Relaxed structures: TiV2Ir

Films of TiV2Ir with (110) faces were cut to different thicknesses. Each has the bulk's composition, and bare surfaces. The in-plane lattice was held at the bulk's, and all atoms relaxed.

TiV2Ir (F-43m), relaxed in PBEsol:
{"group": "F-43m", "cell": {"a": 6.018}, "sites": [["Ir", "4d", 0.25, 0.25, 0.75], ["Ti", "4a", 0, 0, 0], ["V", "4b", 0, 0, 0.5], ["V", "4c", 0.25, 0.25, 0.25]]}

The (110) surface of TiV2Ir (F-43m), 4.3 Å film, relaxed in r2SCAN:
8
Lattice="6.0578 0 0 0 4.2835 0 0 0 15.1277" pbc="T T F"
Ti 2.961 2.142 6.358
V 4.63 0 6.524
Ir 1.436 0 6.662
V 0.059 2.142 6.713
V 3.088 0 8.414
Ir 4.465 2.142 8.466
V 1.601 2.142 8.603
Ti 5.99 0 8.769

The (110) surface of TiV2Ir (F-43m), 4.3 Å film, relaxed in PBEsol:
8
Lattice="6.0179 0 0 0 4.2553 0 0 0 15.1277" pbc="T T F"
Ti 2.948 2.128 6.378
Ir 1.43 0 6.649
V 4.59 0 6.559
V 0.059 2.128 6.72
V 3.068 0 8.408
Ir 4.439 2.128 8.478
V 1.581 2.128 8.569
Ti 5.957 0 8.75

The (110) surface of TiV2Ir (F-43m), 6.4 Å film, relaxed in r2SCAN:
12
Lattice="6.0578 0 0 0 4.2835 0 0 0 17.2553" pbc="T T F"
Ti 3 2.142 6.394
V 4.612 0 6.456
Ir 1.506 0 6.644
V 0.026 2.142 6.593
V 3.036 0 8.628
Ti 6.007 0 8.628
V 1.504 2.142 8.628
Ir 4.485 2.142 8.628
Ir 1.506 0 10.611
V 0.026 2.142 10.662
V 4.612 0 10.799
Ti 3 2.142 10.862

The (110) surface of TiV2Ir (F-43m), 6.4 Å film, relaxed in PBEsol:
12
Lattice="6.0179 0 0 0 4.2553 0 0 0 17.2553" pbc="T T F"
Ti 2.982 2.128 6.413
V 4.574 0 6.49
Ir 1.493 0 6.647
V 0.023 2.128 6.615
V 3.024 0 8.628
Ti 5.972 0 8.628
V 1.502 2.128 8.628
Ir 4.457 2.128 8.628
Ir 1.493 0 10.608
V 0.023 2.128 10.64
V 4.574 0 10.765
Ti 2.982 2.128 10.842

The (110) surface of TiV2Ir (F-43m), 8.5 Å film, relaxed in r2SCAN:
16
Lattice="6.0578 0 0 0 4.2835 0 0 0 19.383" pbc="T T F"
V 4.633 0 6.438
Ti 3.019 2.142 6.377
Ir 1.506 0 6.629
V 0.04 2.142 6.607
V 3.019 0 8.555
V 1.491 2.142 8.622
Ir 4.502 2.142 8.577
Ti 6.02 0 8.66
Ti 2.992 2.142 10.723
Ir 1.473 0 10.806
V 4.52 0 10.761
V 6.048 2.142 10.828
V 3.069 0 12.776
Ir 4.535 2.142 12.754
V 1.604 2.142 12.945
Ti 6.048 0 13.006

The (110) surface of TiV2Ir (F-43m), 8.5 Å film, relaxed in PBEsol:
16
Lattice="6.0179 0 0 0 4.2553 0 0 0 19.383" pbc="T T F"
Ti 3.001 2.128 6.412
V 4.586 0 6.501
Ir 1.49 0 6.634
V 0.036 2.128 6.632
V 3.007 0 8.567
V 1.487 2.128 8.617
Ir 4.477 2.128 8.601
Ti 5.988 0 8.662
Ti 2.979 2.128 10.721
Ir 1.468 0 10.782
V 4.496 0 10.766
V 6.016 2.128 10.816
Ir 4.499 2.128 12.749
V 3.045 0 12.751
V 1.577 2.128 12.882
Ti 6.01 0 12.971
